Relaxed structures: IrRh

Films of IrRh were cut with (001), (010), (100) or (110) faces. Each has the bulk's composition, and bare surfaces. Indices refer to the conventional cell of the ordered crystal (Pmmn). On the cubic axes of the simpler crystal in which Rh and Ir aren't told apart, (001) is of the type {110}, (010) is of the type {100}, (100) is of the type {110} and (110) is of the type {111}. The in-plane lattice was held at the bulk's, and all atoms relaxed.

IrRh (Pmmn), relaxed in r2SCAN (our DFT code):
{"group": "Pmmn", "origin": 2, "cell": {"a": 2.699, "b": 3.823, "c": 5.406}, "sites": [["Ir", "2a", 0.25, 0.25, 0.3766], ["Rh", "2a", 0.25, 0.25, 0.8743]]}

IrRh (Pmmn), relaxed in PBEsol (our DFT code):
{"group": "Pmmn", "origin": 2, "cell": {"a": 2.688, "b": 3.807, "c": 5.38}, "sites": [["Ir", "2a", 0.25, 0.25, 0.3762], ["Rh", "2a", 0.25, 0.25, 0.8744]]}

IrRh (Pmmn), relaxed in r2SCAN+SOC (our DFT code):
{"group": "Pmmn", "origin": 2, "cell": {"a": 2.701, "b": 3.825, "c": 5.408}, "sites": [["Ir", "2a", 0.25, 0.25, 0.3762], ["Rh", "2a", 0.25, 0.25, 0.8743]]}

IrRh (Pmmn), relaxed in LDA (SIESTA):
{"group": "Pmmn", "origin": 2, "cell": {"a": 2.673, "b": 3.779, "c": 5.345}, "sites": [["Ir", "2a", 0.25, 0.25, 0.3759], ["Rh", "2a", 0.25, 0.25, 0.8743]]}

The (001) surface of IrRh (Pmmn), 10.8 Å film, relaxed in r2SCAN (our DFT code):
8
Lattice="2.6995 0 0 0 3.8231 0 0 0 22.4089" pbc="T T F"
Rh 0 0 6.583
Ir 1.35 1.912 7.841
Ir 0 0 9.173
Rh 1.35 1.912 10.56
Rh 0 0 11.849
Ir 1.35 1.912 13.236
Ir 0 0 14.568
Rh 1.35 1.912 15.826

The (001) surface of IrRh (Pmmn), 10.8 Å film, relaxed in PBEsol (our DFT code):
8
Lattice="2.6882 0 0 0 3.8066 0 0 0 22.4089" pbc="T T F"
Rh 0 0 6.604
Ir 1.344 1.903 7.854
Ir 0 0 9.188
Rh 1.344 1.903 10.561
Rh 0 0 11.848
Ir 1.344 1.903 13.221
Ir 0 0 14.555
Rh 1.344 1.903 15.805

The (001) surface of IrRh (Pmmn), 10.8 Å film, relaxed in r2SCAN+SOC (our DFT code):
8
Lattice="2.7008 0 0 0 3.825 0 0 0 22.4089" pbc="T T F"
Rh 0 0 6.583
Ir 1.35 1.913 7.833
Ir 0 0 9.176
Rh 1.35 1.913 10.558
Rh 0 0 11.851
Ir 1.35 1.913 13.233
Ir 0 0 14.576
Rh 1.35 1.913 15.826

The (001) surface of IrRh (Pmmn), 10.8 Å film, relaxed in LDA (SIESTA):
8
Lattice="2.6723 0 0 0 3.7789 0 0 0 22.4089" pbc="T T F"
Rh 0 0 6.632
Ir 1.336 1.889 7.874
Ir 0 0 9.206
Rh 1.336 1.889 10.561
Rh 0 0 11.847
Ir 1.336 1.889 13.203
Ir 0 0 14.535
Rh 1.336 1.889 15.777

The (010) surface of IrRh (Pmmn), 11.4 Å film, relaxed in r2SCAN (our DFT code):
12
Lattice="5.4058 0 0 0 2.6995 0 0 0 22.5166" pbc="T T F"
Rh 0.673 1.35 6.551
Ir 3.385 1.35 6.585
Ir 2.033 0 8.376
Rh 4.732 0 8.387
Rh 0.68 1.35 10.296
Ir 3.369 1.35 10.306
Ir 2.036 0 12.21
Rh 4.726 0 12.221
Rh 0.673 1.35 14.13
Ir 3.373 1.35 14.14
Ir 2.02 0 15.932
Rh 4.732 0 15.966

The (010) surface of IrRh (Pmmn), 11.4 Å film, relaxed in PBEsol (our DFT code):
12
Lattice="5.3801 0 0 0 2.6882 0 0 0 22.5166" pbc="T T F"
Rh 0.67 1.344 6.571
Ir 3.37 1.344 6.599
Ir 2.022 0 8.389
Rh 4.71 0 8.398
Rh 0.676 1.344 10.3
Ir 3.356 1.344 10.31
Ir 2.024 0 12.206
Rh 4.704 0 12.217
Rh 0.67 1.344 14.119
Ir 3.358 1.344 14.128
Ir 2.01 0 15.917
Rh 4.71 0 15.946

The (010) surface of IrRh (Pmmn), 11.4 Å film, relaxed in r2SCAN+SOC (our DFT code):
12
Lattice="5.4083 0 0 0 2.7008 0 0 0 22.5166" pbc="T T F"
Rh 0.674 1.35 6.544
Ir 3.389 1.35 6.578
Ir 2.031 0 8.372
Rh 4.735 0 8.382
Rh 0.681 1.35 10.296
Ir 3.373 1.35 10.304
Ir 2.035 0 12.212
Rh 4.728 0 12.221
Rh 0.673 1.35 14.134
Ir 3.377 1.35 14.144
Ir 2.02 0 15.939
Rh 4.735 0 15.973

The (010) surface of IrRh (Pmmn), 11.4 Å film, relaxed in LDA (SIESTA):
12
Lattice="5.3449 0 0 0 2.6723 0 0 0 22.5166" pbc="T T F"
Rh 0.667 1.336 6.596
Ir 3.349 1.336 6.631
Ir 2.005 0 8.412
Rh 4.678 0 8.417
Rh 0.672 1.336 10.307
Ir 3.335 1.336 10.315
Ir 2.01 0 12.202
Rh 4.673 0 12.21
Rh 0.667 1.336 14.1
Ir 3.34 1.336 14.105
Ir 1.996 0 15.885
Rh 4.678 0 15.92

The (100) surface of IrRh (Pmmn), 12.1 Å film, relaxed in r2SCAN (our DFT code):
18
Lattice="3.8231 0 0 0 5.4058 0 0 0 23.7528" pbc="T T F"
Rh 1.912 0.691 6.563
Ir 1.912 3.369 6.629
Ir 0 2.024 7.792
Rh 0 4.735 7.805
Rh 1.912 0.678 9.176
Ir 1.912 3.365 9.181
Ir 0 2.037 10.549
Rh 0 4.726 10.548
Rh 1.912 0.678 11.876
Ir 1.912 3.37 11.876
Ir 0 2.037 13.204
Rh 0 4.726 13.205
Rh 1.912 0.678 14.577
Ir 1.912 3.365 14.572
Rh 0 4.735 15.948
Ir 0 2.024 15.96
Ir 1.912 3.369 17.124
Rh 1.912 0.691 17.19

The (100) surface of IrRh (Pmmn), 12.1 Å film, relaxed in PBEsol (our DFT code):
18
Lattice="3.8066 0 0 0 5.3801 0 0 0 23.7528" pbc="T T F"
Rh 1.903 0.685 6.588
Ir 1.903 3.356 6.644
Ir 0 2.014 7.811
Rh 0 4.712 7.821
Rh 1.903 0.674 9.193
Ir 1.903 3.352 9.199
Ir 0 2.025 10.55
Rh 0 4.704 10.55
Rh 1.903 0.674 11.876
Ir 1.903 3.354 11.876
Ir 0 2.025 13.203
Rh 0 4.704 13.203
Rh 1.903 0.674 14.56
Ir 1.903 3.352 14.554
Ir 0 2.014 15.942
Rh 0 4.712 15.932
Ir 1.903 3.356 17.109
Rh 1.903 0.685 17.165

The (100) surface of IrRh (Pmmn), 12.1 Å film, relaxed in r2SCAN+SOC (our DFT code):
18
Lattice="3.825 0 0 0 5.4083 0 0 0 23.7528" pbc="T T F"
Rh 1.913 0.689 6.562
Ir 1.913 3.375 6.623
Ir 0 2.026 7.789
Rh 0 4.735 7.798
Rh 1.913 0.679 9.174
Ir 1.913 3.369 9.187
Ir 0 2.034 10.546
Rh 0 4.728 10.544
Rh 1.913 0.677 11.876
Ir 1.913 3.372 11.876
Ir 0 2.034 13.207
Rh 0 4.728 13.208
Rh 1.913 0.679 14.578
Ir 1.913 3.369 14.566
Ir 0 2.026 15.964
Rh 0 4.735 15.955
Ir 1.913 3.375 17.129
Rh 1.913 0.689 17.191

The (100) surface of IrRh (Pmmn), 12.1 Å film, relaxed in LDA (SIESTA):
18
Lattice="3.7789 0 0 0 5.3449 0 0 0 23.7528" pbc="T T F"
Rh 1.889 0.681 6.617
Ir 1.889 3.336 6.669
Ir 0 2.001 7.834
Rh 0 4.679 7.842
Rh 1.889 0.671 9.208
Ir 1.889 3.332 9.217
Ir 0 2.009 10.556
Rh 0 4.672 10.555
Rh 1.889 0.67 11.876
Ir 1.889 3.334 11.876
Ir 0 2.009 13.197
Rh 0 4.672 13.198
Rh 1.889 0.671 14.545
Ir 1.889 3.332 14.536
Ir 0 2.001 15.919
Rh 0 4.679 15.911
Rh 1.889 0.681 17.136
Ir 1.889 3.336 17.084

The (110) surface of IrRh (Pmmn), 11.0 Å film, relaxed in r2SCAN (our DFT code):
20
Lattice="5.4058 0 0 0 4.6801 0 0 0 21.7834" pbc="T T F"
Rh 0.683 0.798 6.502
Rh 4.722 3.138 6.502
Ir 3.362 0.788 6.551
Ir 2.043 3.128 6.551
Ir 2.027 1.57 8.683
Rh 4.734 1.568 8.696
Rh 0.672 3.908 8.696
Ir 3.379 3.91 8.683
Ir 2.043 0.008 10.892
Rh 4.723 0.008 10.892
Rh 0.683 2.348 10.892
Ir 3.363 2.348 10.892
Rh 0.672 0.788 13.087
Ir 3.379 0.786 13.1
Ir 2.027 3.126 13.1
Rh 4.734 3.128 13.087
Ir 2.043 1.568 15.232
Ir 3.362 3.908 15.232
Rh 4.722 1.558 15.281
Rh 0.683 3.899 15.281

The (110) surface of IrRh (Pmmn), 11.0 Å film, relaxed in PBEsol (our DFT code):
20
Lattice="5.3801 0 0 0 4.6601 0 0 0 21.7834" pbc="T T F"
Rh 0.678 0.794 6.523
Rh 4.702 3.124 6.523
Ir 3.351 0.788 6.565
Ir 2.029 3.118 6.565
Ir 2.017 1.564 8.694
Rh 4.71 1.563 8.703
Rh 0.67 3.893 8.703
Ir 3.363 3.894 8.694
Ir 2.03 0.008 10.892
Rh 4.702 0.008 10.892
Rh 0.679 2.338 10.892
Ir 3.35 2.338 10.892
Rh 0.67 0.784 13.08
Ir 3.363 0.782 13.089
Ir 2.017 3.113 13.089
Rh 4.71 3.114 13.08
Ir 2.029 1.558 15.218
Ir 3.351 3.888 15.218
Rh 4.702 1.552 15.26
Rh 0.678 3.883 15.26

The (110) surface of IrRh (Pmmn), 11.0 Å film, relaxed in r2SCAN+SOC (our DFT code):
20
Lattice="5.4083 0 0 0 4.6824 0 0 0 21.7834" pbc="T T F"
Rh 0.685 0.798 6.5
Ir 3.369 0.788 6.546
Ir 2.039 3.129 6.546
Rh 4.724 3.14 6.5
Ir 2.028 1.569 8.683
Rh 4.735 1.568 8.694
Rh 0.674 3.909 8.694
Ir 3.381 3.911 8.683
Ir 2.04 0.008 10.892
Rh 4.725 0.008 10.892
Rh 0.683 2.349 10.892
Ir 3.368 2.349 10.892
Rh 0.674 0.79 13.089
Ir 3.381 0.788 13.1
Ir 2.028 3.129 13.1
Rh 4.735 3.131 13.089
Ir 2.039 1.57 15.237
Ir 3.369 3.911 15.237
Rh 4.724 1.559 15.283
Rh 0.685 3.9 15.283

The (110) surface of IrRh (Pmmn), 11.0 Å film, relaxed in LDA (SIESTA):
20
Lattice="5.3449 0 0 0 4.6283 0 0 0 21.7834" pbc="T T F"
Rh 0.676 0.792 6.55
Ir 3.332 0.79 6.594
Ir 2.013 3.104 6.594
Rh 4.668 3.106 6.55
Ir 2.002 1.555 8.71
Rh 4.678 1.555 8.715
Rh 0.667 3.869 8.715
Ir 3.342 3.869 8.71
Ir 2.014 0.008 10.892
Rh 4.67 0.008 10.892
Rh 0.675 2.322 10.892
Ir 3.33 2.322 10.892
Rh 0.667 0.775 13.069
Ir 3.342 0.775 13.073
Ir 2.002 3.089 13.073
Rh 4.678 3.089 13.069
Ir 2.013 1.54 15.19
Rh 4.668 1.538 15.233
Rh 0.676 3.852 15.233
Ir 3.332 3.854 15.19
